Relaxed structures: NaAuO2

In NaAuO2, every Na atom was replaced by K or Cs. Each began in the structure of NaAuO2, and the atoms and the lattice relaxed within its symmetry.

NaAuO2 (C2/m), relaxed in HSE06 (VASP):
{"group": "C2/m", "cell": {"a": 6.678, "b": 3.003, "c": 6.193, "beta": 118.67}, "sites": [["Au", "2c", 0, 0, 0.5], ["Na", "2a", 0, 0, 0], ["O", "4i", 0.0885, 0.5, 0.7428]]}

NaAuO2 (C2/m), relaxed in PBEsol (Quantum ESPRESSO):
{"group": "C2/m", "cell": {"a": 6.611, "b": 3.011, "c": 6.139, "beta": 119.02}, "sites": [["Au", "2c", 0, 0, 0.5], ["Na", "2a", 0, 0, 0], ["O", "4i", 0.0896, 0.5, 0.7457]]}

NaAuO2 (C2/m), relaxed in optB86b-vdW (VASP):
{"group": "C2/m", "cell": {"a": 6.574, "b": 3.039, "c": 6.153, "beta": 118.8}, "sites": [["Au", "2c", 0, 0, 0.5], ["Na", "2a", 0, 0, 0], ["O", "4i", 0.0889, 0.5, 0.7484]]}

KAuO2 (C2/m), relaxed in PBEsol (Quantum ESPRESSO):
{"group": "C2/m", "cell": {"a": 7.585, "b": 3.062, "c": 6.733, "beta": 122.44}, "sites": [["Au", "2c", 0, 0, 0.5], ["K", "2a", 0, 0, 0], ["O", "4i", 0.0764, 0.5, 0.7247]]}

KAuO2 (C2/m), relaxed in r2SCAN (VASP):
{"group": "C2/m", "cell": {"a": 7.564, "b": 3.074, "c": 6.807, "beta": 122.4}, "sites": [["Au", "2c", 0, 0, 0.5], ["K", "2a", 0, 0, 0], ["O", "4i", 0.0738, 0.5, 0.7237]]}

KAuO2 (C2/m), relaxed in optB86b-vdW (VASP):
{"group": "C2/m", "cell": {"a": 7.529, "b": 3.093, "c": 6.81, "beta": 123.02}, "sites": [["Au", "2c", 0, 0, 0.5], ["K", "2a", 0, 0, 0], ["O", "4i", 0.0714, 0.5, 0.7246]]}

CsAuO2 (C2/m), unstable to distortion according to a learned potential, relaxed in PBEsol (Quantum ESPRESSO):
{"group": "C2/m", "cell": {"a": 8.66, "b": 3.178, "c": 7.267, "beta": 126.18}, "sites": [["Au", "2c", 0, 0, 0.5], ["Cs", "2a", 0, 0, 0], ["O", "4i", 0.0661, 0.5, 0.7072]]}

CsAuO2 (C2/m), unstable to distortion according to a learned potential, relaxed in r2SCAN (VASP):
{"group": "C2/m", "cell": {"a": 8.743, "b": 3.205, "c": 7.323, "beta": 125.97}, "sites": [["Au", "2d", 0, 0.5, 0.5], ["Cs", "2a", 0, 0, 0], ["O", "4i", 0.143, 0, 0.704]]}

CsAuO2 (C2/m), unstable to distortion according to a learned potential, relaxed in optB86b-vdW (VASP):
{"group": "C2/m", "cell": {"a": 8.612, "b": 3.219, "c": 7.146, "beta": 125.04}, "sites": [["Au", "2d", 0, 0.5, 0.5], ["Cs", "2a", 0, 0, 0], ["O", "4i", 0.1487, 0, 0.7034]]}
